Relaxed structures: GeBi2Se2Te2

Hydrostatic pressure was applied to GeBi2Se2Te2. The atoms and the lattice relaxed at each pressure.

GeBi2Se2Te2 (I-4m2), unstable to distortion according to a learned potential, relaxed in PBE (VASP):
{"group": "I-4m2", "cell": {"a": 6.045, "c": 12.183}, "sites": [["Bi", "2b", 0, 0, 0.5], ["Bi", "2d", 0, 0.5, 0.75], ["Ge", "2a", 0, 0, 0], ["Se", "4f", 0, 0.5, 0.5069], ["Te", "4e", 0, 0, 0.2428]]}

GeBi2Se2Te2 (I-4m2), at 2 GPa, relaxed in PBE (VASP):
{"group": "I-4m2", "cell": {"a": 5.967, "c": 11.973}, "sites": [["Bi", "2b", 0, 0, 0.5], ["Bi", "2d", 0, 0.5, 0.75], ["Ge", "2a", 0, 0, 0], ["Se", "4f", 0, 0.5, 0.5032], ["Te", "4e", 0, 0, 0.2416]]}

GeBi2Se2Te2 (I-4m2), at 4 GPa, relaxed in PBE (VASP):
{"group": "I-4m2", "cell": {"a": 5.901, "c": 11.808}, "sites": [["Bi", "2b", 0, 0, 0.5], ["Bi", "2d", 0, 0.5, 0.75], ["Ge", "2a", 0, 0, 0], ["Se", "4f", 0, 0.5, 0.5003], ["Te", "4e", 0, 0, 0.241]]}

GeBi2Se2Te2 (I-4m2), at 8 GPa, relaxed in PBE (VASP):
{"group": "I-4m2", "cell": {"a": 5.793, "c": 11.548}, "sites": [["Bi", "2b", 0, 0, 0.5], ["Bi", "2d", 0, 0.5, 0.75], ["Ge", "2a", 0, 0, 0], ["Se", "4f", 0, 0.5, 0.0048], ["Te", "4e", 0, 0, 0.2401]]}

GeBi2Se2Te2 (I-4m2), at 8 GPa, relaxed in r2SCAN (VASP):
{"group": "I-4m2", "cell": {"a": 5.773, "c": 11.525}, "sites": [["Bi", "2b", 0, 0, 0.5], ["Bi", "2d", 0, 0.5, 0.75], ["Ge", "2a", 0, 0, 0], ["Se", "4f", 0, 0.5, 0.0034], ["Te", "4e", 0, 0, 0.2401]]}
